Relaxed structures: SnSi2Ge3

In SnSi2Ge3, one Si atom in 12 (site 4 of 4) was replaced by B, Al or Ga. All runs used one cell of 36 atoms, in which the atoms and the lattice relaxed.

SnSi2Ge3 (P1), relaxed in PBEsol:
36
Lattice="-1.8617 4.0388 7.8871 -6.9851 2.0215 -7.889 -8.8473 -6.061 0.0005" pbc="T T T"
Sn -6.988 2.021 -7.85
Ge -11.679 -2.02 -6.875
Si -10.323 0 -6.526
Ge -5.951 2.022 -5.483
Si -13.504 -2.019 -5.251
Ge -9.154 0.001 -4.379
Si -7.825 2.021 -3.988
Ge -12.717 -2.02 -3.006
Ge -3.87 0.001 -3.006
Sn -11.159 -4.04 -2.684
Sn -11.158 0 -2.685
Ge -6.914 -2.02 -1.727
Ge -15.761 0 -1.728
Ge -6.913 2.02 -1.727
Si -14.439 -2.021 -1.318
Si -5.592 0 -1.318
Ge -10.417 -4.041 -0.221
Ge -10.417 0 -0.222
Ge -10.417 4.04 -0.222
Sn -8.85 -2.021 0.039
Sn -8.85 2.019 0.038
Ge -13.541 -2.021 1.013
Ge -4.694 -0.001 1.013
Si -12.185 -0.002 1.362
Si -3.338 2.019 1.362
Ge -7.813 -2.02 2.406
Ge -7.813 2.02 2.405
Si -6.518 0 2.638
Si -6.518 4.04 2.637
Ge -11.016 -0.001 3.509
Ge -2.169 2.02 3.509
Si -9.687 -2.021 3.9
Si -9.687 2.019 3.9
Ge -5.732 -0.001 4.882
Sn -4.173 2.019 5.203
Si -7.454 -0.002 6.57

B substituting for Si (site 4 of 4) in SnSi2Ge3 (P1), 1 in 12, relaxed in PBEsol:
36
Lattice="-1.8789 4.0079 7.8385 -6.9294 1.9905 -7.8041 -8.7961 -5.9804 0.0143" pbc="T T T"
Ge -11.596 -2.006 -6.732
Si -10.248 0.009 -6.417
Ge -5.928 1.988 -5.419
Si -13.424 -1.999 -5.091
Ge -9.093 0.011 -4.276
Si -7.758 2.029 -3.879
Ge -3.848 0.004 -3.013
Ge -12.856 -1.989 -2.759
Sn -11.13 -3.926 -2.654
Sn -11.137 -0.056 -2.635
Ge -6.865 -2.002 -1.698
Ge -6.728 2.218 -1.663
Ge -15.523 -0.202 -1.627
B -14.356 -1.982 -1.261
Si -5.568 0.057 -1.317
Ge -10.356 -4.013 -0.218
Ge -10.362 0.045 -0.201
Ge -10.373 4.007 -0.164
Sn -8.806 -1.984 0.047
Sn -17.539 0.002 0.038
Sn -8.74 2.027 0.009
Ge -13.556 -1.981 0.784
Ge -4.672 0.013 1.003
Si -3.355 2.042 1.317
Si -12.145 -0.031 1.362
Ge -7.794 -1.992 2.415
Ge -7.795 2.015 2.403
Si -6.496 0.014 2.633
Si -6.467 4.007 2.56
Ge -10.987 -0.011 3.519
Ge -2.175 2.017 3.459
Si -9.659 2 3.897
Si -9.622 -1.998 3.96
Ge -5.729 0.013 4.886
Sn -4.145 2.015 5.179
Si -7.444 -0.037 6.582

Al substituting for Si (site 4 of 4) in SnSi2Ge3 (P1), 1 in 12, relaxed in PBEsol:
36
Lattice="-1.8803 4.0529 7.9237 -6.9808 2.0107 -7.8991 -8.8483 -6.0449 0.0021" pbc="T T T"
Ge -11.678 -2.027 -6.928
Si -10.324 -0.01 -6.55
Ge -5.951 2.013 -5.495
Si -13.477 -2.017 -5.284
Ge -9.153 -0.002 -4.406
Si -7.819 1.994 -3.978
Ge -12.733 -2.014 -3.038
Ge -3.889 0.008 -2.963
Sn -11.141 -4.014 -2.701
Sn -11.147 -0.013 -2.698
Ge -6.904 -2.01 -1.725
Ge -15.787 0.043 -1.732
Ge -6.929 1.982 -1.732
Al -14.449 -2.006 -1.256
Si -5.613 0 -1.28
Ge -10.464 -4.007 -0.207
Ge -10.464 0.002 -0.208
Ge -10.419 4.054 -0.201
Sn -8.846 -6.008 0.019
Sn -8.851 -2.006 0.04
Sn -8.856 2.004 0.035
Ge -4.695 0.012 1.037
Ge -13.547 -2.003 1.106
Si -12.209 0.012 1.41
Si -3.347 2.039 1.423
Ge -7.821 -2.015 2.42
Ge -7.825 2.034 2.421
Si -6.527 0.008 2.655
Si -6.521 4.052 2.702
Ge -11.014 0.028 3.527
Ge -2.153 2.012 3.544
Si -9.699 -1.985 3.922
Si -9.692 2.043 3.935
Ge -5.748 0.01 4.908
Sn -4.176 2.035 5.229
Si -7.489 0.022 6.583

Ga substituting for Si (site 4 of 4) in SnSi2Ge3 (P1), 1 in 12, relaxed in PBEsol:
36
Lattice="-1.8815 4.0503 7.9156 -6.9792 2.0096 -7.8895 -8.848 -6.0414 0.0036" pbc="T T T"
Ge -11.676 -2.026 -6.91
Si -10.322 -0.008 -6.538
Ge -5.951 2.013 -5.487
Si -13.478 -2.016 -5.266
Ge -9.15 -0.001 -4.394
Si -7.817 1.998 -3.971
Ge -12.74 -2.013 -3.014
Ge -3.887 0.008 -2.968
Sn -11.142 -4.012 -2.695
Sn -11.149 -0.014 -2.692
Ge -6.905 -2.01 -1.722
Ge -15.777 0.027 -1.72
Ge -6.92 1.997 -1.724
Ga -14.45 -2.005 -1.256
Si -5.611 0.003 -1.283
Ge -10.46 -4.007 -0.206
Ge -10.459 0.004 -0.206
Ge -10.42 4.051 -0.198
Sn -8.844 -6.008 0.02
Sn -8.851 -2.005 0.041
Sn -8.854 2.006 0.035
Ge -4.695 0.011 1.034
Ge -13.554 -2.002 1.08
Si -12.208 0.01 1.406
Si -3.35 2.038 1.413
Ge -7.821 -2.014 2.42
Ge -7.826 2.032 2.42
Si -6.528 0.008 2.653
Si -6.522 4.05 2.689
Ge -11.016 0.024 3.527
Ge -2.158 2.013 3.537
Si -9.697 -1.988 3.923
Si -9.694 2.04 3.931
Ge -5.749 0.01 4.906
Sn -4.177 2.034 5.224
Si -7.488 0.018 6.582
